Trigonal Ca2Mg4Zn from first principles

The starting structure is a calculated one from the Alexandria database (agm003258084).

We optimised the atoms and lattice with plane-wave r2SCAN in our DFT code, keeping the symmetry. For comparison we relaxed it with PBEsol (our DFT code), the machine-learned potential PET-MAD-S 1.6 and vdW-DF2 (VASP).

Computing times, on virtual CPUs of a shared AMD EPYC server
Method | k-points | One run
r2SCAN (our DFT code) | 9×9×9 | 69 s on 1 CPU
r2SCAN (VASP) | 9×9×9 | not given
PBEsol (our DFT code) | 9×9×9 | 41 s on 1 CPU
vdW-DF2 (VASP) | 9×9×9 | not given
r2SCAN (our DFT code, second run) | 9×9×9 | 32 s on 1 CPU
HSE06 (our DFT code) | 9×9×9 | 30 s on 16 CPUs
HSEsol (our DFT code) | 9×9×9 | 39 s on 16 CPUs
PET-MAD-S 1.6 | n/a | under 1 s on 1 CPU
One run is the wall time to compute the 7-atom cell from scratch, at fixed geometry with those k-points, plus any analysis of its bands, orbitals and charges, which differs between methods.

vdW-DF2 is the second nonlocal van der Waals functional, made for molecules. The density of states is a broadened average over interpolated bands, and can be 20% or more from the value at the Fermi level itself.

data_Ca2Mg4Zn
_symmetry_space_group_name_H-M 'R-3m'
_symmetry_Int_Tables_number 166
_cell_length_a 5.253
_cell_length_b 5.253
_cell_length_c 22.271
_cell_angle_alpha 90
_cell_angle_beta 90
_cell_angle_gamma 120
loop_
_atom_site_label
_atom_site_fract_x
_atom_site_fract_y
_atom_site_fract_z
Mg1 0 0 0.1317
Mg2 0 0 0.4356
Ca1 0 0 0.2863
Zn1 0 0 0

Property | Method and value
Formation energy (eV/atom) | r2SCAN gives −0.056, PBEsol gives −0.061, PET-MAD-S 1.6 gives −0.060, vdW-DF2 gives −0.117
Volume per atom (Å³) | r2SCAN gives 25.34, PBEsol gives 24.79, PET-MAD-S 1.6 gives 25.50, vdW-DF2 gives 26.21
Density of states at E_F (states/eV per atom) | r2SCAN gives 0.49, PBEsol gives 0.53, vdW-DF2 gives 0.57
Highest phonon at Γ (cm⁻¹) | PBEsol gives 248, PET-MAD-S 1.6 gives 254

It has no band gap in r2SCAN. It has none in HSE06 or HSEsol either.

At 0 K, PBEsol finds almost no stiffness against one strain.